Relaxed structures: Si3C

One point defect at a time was put into Si3C: C interstitial; H interstitial; O interstitial. The perfect cell has 36 atoms. Its lattice was held, and the atoms relaxed.

Si3C (P3m1), relaxed in PBEsol (VASP):
{"group": "P3m1", "cell": {"a": 3.36, "c": 5.915}, "sites": [["C", "1a", 0, 0, 0.4363], ["Si", "1a", 0, 0, 0.113], ["Si", "1b", "1/3", "2/3", 0.5267], ["Si", "1b", "1/3", "2/3", 0.924]]}

A neutral C interstitial in Si3C (P3m1), 36-atom cell, relaxed in PBEsol (VASP) (doubtful: a reported test of magnetic order or of stability may not show what is said of it):
37
Lattice="-5.0404 -2.9101 5.9149 0 5.8201 5.9149 -5.0404 2.9101 -5.9149" pbc="T T T"
C -4.909 2.824 -2.631
Si -5.057 3.141 -0.751
Si -8.319 0.923 0.386
Si -1.573 0.884 0.409
Si -4.939 1.125 0.375
Si -6.682 4.173 0.45
Si -5.275 6.61 0.45
Si -3.236 3.808 0.451
Si -8.286 0.904 2.739
Si -4.933 0.961 2.736
Si -1.468 0.864 2.767
Si -6.711 3.864 2.77
Si -3.576 4.005 2.798
Si -5.022 6.79 2.77
C -6.61 -0.064 3.274
C -3.226 0.006 3.329
C -8.261 2.839 3.284
C -5.124 2.933 3.28
C -6.685 5.799 3.35
C -3.422 5.881 3.28
C -1.117 2.585 3.371
C -2.292 3.264 3.824
Si -6.605 -0.067 5.198
Si -3.185 0.01 5.227
Si -8.61 2.809 5.163
Si -5.006 2.824 5.162
Si -3.268 5.833 5.162
Si -6.595 5.748 5.267
Si -2.43 3.343 5.634
Si -4.912 0.92 6.324
Si -6.804 3.715 6.29
Si -4.245 4.391 6.688
Si -4.843 0.84 8.682
Si -6.659 3.792 8.65
Si -3.307 3.85 8.749
C -4.978 2.791 9.244
Si -4.961 2.754 11.142

A neutral H interstitial in Si3C (P3m1), 36-atom cell, relaxed in PBEsol (VASP) (doubtful: a reported test of magnetic order or of stability may not show what is said of it):
37
Lattice="-5.0404 -2.9101 5.9149 0 5.8201 5.9149 -5.0404 2.9101 -5.9149" pbc="T T T"
C -4.981 2.823 -2.554
Si -5.063 2.91 -0.665
Si -6.72 3.949 0.424
Si -3.43 3.971 0.448
Si -8.399 0.976 0.468
Si -5.042 0.976 0.468
Si -1.68 1.166 0.461
Si -5.08 6.878 0.525
Si -1.68 -0.014 2.42
Si -8.421 0.975 2.817
Si -5.019 0.975 2.817
Si -6.72 3.87 2.8
Si -3.374 4.007 2.807
Si -5.026 6.749 2.837
H -1.68 2.234 2.939
C -8.425 2.938 3.331
C -5.016 2.938 3.331
C -3.42 -0.088 3.361
C -6.72 0.048 3.354
C -1.68 3.256 3.386
C -6.72 5.763 3.384
C -3.356 5.861 3.381
Si -3.338 0 5.25
Si -8.467 3.003 5.242
Si -4.974 3.003 5.242
Si -6.72 0.191 5.263
Si -1.68 3.01 5.264
Si -6.72 5.779 5.294
Si -3.303 5.887 5.28
Si -4.971 1.061 6.363
Si -6.72 3.83 6.397
Si -3.32 3.968 6.44
Si -5.027 1.097 8.722
Si -3.375 3.839 8.752
Si -6.72 3.916 8.753
C -5.045 2.951 9.295
Si -5.098 2.977 11.195

A neutral O interstitial in Si3C (P3m1), 36-atom cell, relaxed in PBEsol (VASP):
{"group": "R3m", "cell": {"a": 10.081, "c": 17.745}, "sites": [["C", "9b", 0.1054, 0.5527, 0.7057], ["C", "9b", 0.1078, 0.5539, 0.3585], ["C", "9b", 0.1092, 0.5546, 0.0315], ["O", "3a", 0, 0, 0.8017], ["Si", "3a", 0, 0, 0.0656], ["Si", "3a", 0, 0, 0.1969], ["Si", "3a", 0, 0, 0.3941], ["Si", "3a", 0, 0, 0.5259], ["Si", "3a", 0, 0, 0.7115], ["Si", "3a", 0, 0, 0.892], ["Si", "9b", 0.0975, 0.5487, 0.5999], ["Si", "9b", 0.1069, 0.5535, 0.2518], ["Si", "9b", 0.1076, 0.5538, 0.9235], ["Si", "18c", 0.0001, 0.3308, 0.7286], ["Si", "18c", 0.0016, 0.3403, 0.5265]]}
